Relaxed structures: Tl2PbHfSe4

One point defect at a time was put into Tl2PbHfSe4: Hf-on-Se antisite (1-fold site); Hf vacancy; Pb-on-Tl antisite. The perfect cell has 32 atoms. Its lattice was held, and the atoms relaxed.

A neutral Hf vacancy in Tl2PbHfSe4 (C2/c), 32-atom cell, relaxed in r2SCAN:
{"group": "C2", "cell": {"a": 16.08, "b": 8.553, "c": 14.112, "beta": 109.01}, "sites": [["Hf", "2a", 0, 0.4057, 0], ["Hf", "4c", 0.002, 0.6324, 0.7543], ["Pb", "2a", 0, 0.8792, 0], ["Pb", "2b", 0, 0.8543, 0.5], ["Pb", "4c", 0.008, 0.1234, 0.7495], ["Se", "4c", 0.097, 0.6226, 0.1218], ["Se", "4c", 0.0991, 0.408, 0.88], ["Se", "4c", 0.1038, 0.8518, 0.3541], ["Se", "4c", 0.1049, 0.4068, 0.359], ["Se", "4c", 0.1085, 0.851, 0.8662], ["Se", "4c", 0.1096, 0.6179, 0.6433], ["Se", "4c", 0.1109, 0.1826, 0.1128], ["Se", "4c", 0.1494, 0.0832, 0.6507], ["Tl", "4c", 0.2417, 0.3377, 0.2733], ["Tl", "4c", 0.2464, 0.6229, 0.4992], ["Tl", "4c", 0.2467, 0.1308, 0.9875], ["Tl", "4c", 0.2493, 0.8707, 0.2404]]}

A neutral Hf vacancy in Tl2PbHfSe4 (C2/c), 32-atom cell, relaxed in PBEsol:
{"group": "C2", "cell": {"a": 15.772, "b": 8.429, "c": 13.928, "beta": 109.05}, "sites": [["Hf", "2a", 0, 0.3942, 0], ["Hf", "4c", 0.0015, 0.624, 0.2477], ["Pb", "2a", 0, 0.8835, 0], ["Pb", "2b", 0, 0.8634, 0.5], ["Pb", "4c", 0.0042, 0.1296, 0.7469], ["Se", "4c", 0.1013, 0.6149, 0.1223], ["Se", "4c", 0.1016, 0.4039, 0.8794], ["Se", "4c", 0.1042, 0.6072, 0.6383], ["Se", "4c", 0.1074, 0.8498, 0.3555], ["Se", "4c", 0.1087, 0.1719, 0.1108], ["Se", "4c", 0.1094, 0.4033, 0.3586], ["Se", "4c", 0.1109, 0.8487, 0.8635], ["Se", "4c", 0.1326, 0.1103, 0.6304], ["Tl", "4c", 0.239, 0.8513, 0.7304], ["Tl", "4c", 0.2444, 0.1302, 0.99], ["Tl", "4c", 0.2484, 0.6249, 0.5038], ["Tl", "4c", 0.2488, 0.3708, 0.7569]]}

A neutral Pb-on-Tl antisite in Tl2PbHfSe4 (C2/c), 32-atom cell, spin-polarized, relaxed in r2SCAN:
32
Lattice="0 -8.5528 0 -8.04 4.2764 -0.0029 4.6011 0 -13.3407" pbc="T T T"
Se 2.796 -7.186 -13.121
Hf 4.026 -5.302 -11.718
Pb 4.017 -1.053 -11.69
Tl -0.029 1.072 -11.559
Pb -0.028 -3.276 -11.509
Se -2.753 -2.876 -10.278
Se 1.922 -5.182 -10.047
Se -3.027 0.885 -9.999
Se 1.567 -1.444 -9.822
Tl -1.113 -5.313 -8.527
Pb 2.855 -7.489 -8.308
Hf -5.148 1.028 -8.339
Tl -1.184 -1.062 -8.187
Se -3.946 2.914 -6.949
Se 0.747 -3.408 -6.7
Se -4.18 -0.91 -6.681
Se 0.506 -7.188 -6.469
Tl -2.236 -3.198 -5.11
Hf 1.719 -5.33 -5.003
Pb 1.725 -1.055 -5.008
Tl -2.316 1.091 -4.893
Se -5.078 -2.915 -3.584
Se -0.401 -5.144 -3.359
Se -5.31 0.883 -3.332
Se -0.649 -1.341 -3.109
Tl -3.425 -5.345 -1.777
Pb -7.45 -3.208 -1.67
Hf -7.435 1.083 -1.691
Tl -3.515 -1.152 -1.459
Se -6.219 2.953 -0.211
Se -1.544 -3.379 -0.04
Se -6.477 -0.852 -0.005

A neutral Pb-on-Tl antisite in Tl2PbHfSe4 (C2/c), 32-atom cell, spin-polarized, relaxed in PBEsol:
32
Lattice="0 -8.4293 0 -7.8859 4.2147 0.0087 4.5322 0 -13.1701" pbc="T T T"
Se -1.777 -0.883 -13.129
Se 2.736 -7.113 -12.942
Hf 3.956 -5.243 -11.55
Pb 0.029 -3.132 -11.521
Pb -3.915 3.183 -11.499
Tl -0.001 1.057 -11.38
Se -2.626 -2.878 -10.115
Se 1.792 -5.064 -9.953
Se -2.93 0.845 -9.842
Se 1.539 -1.388 -9.707
Tl -1.107 -5.278 -8.377
Pb 2.803 -7.386 -8.241
Hf -5.044 1.002 -8.217
Tl -1.132 -1.056 -8.058
Se -3.849 2.9 -6.848
Se 0.702 -3.35 -6.614
Se -4.063 -0.901 -6.582
Se 0.471 -7.092 -6.388
Tl -2.211 -3.16 -5.05
Hf 1.69 -5.24 -4.934
Pb 1.697 -1.023 -4.948
Tl -2.266 1.08 -4.825
Se -4.952 -2.88 -3.511
Se -0.422 -5.077 -3.3
Se -5.17 0.882 -3.269
Se -0.648 -1.33 -3.073
Tl -3.357 -5.265 -1.754
Pb -7.312 -3.184 -1.641
Hf -7.28 1.051 -1.647
Tl -3.404 -1.092 -1.48
Se -6.067 2.919 -0.169
Se -1.543 -3.34 -0.02
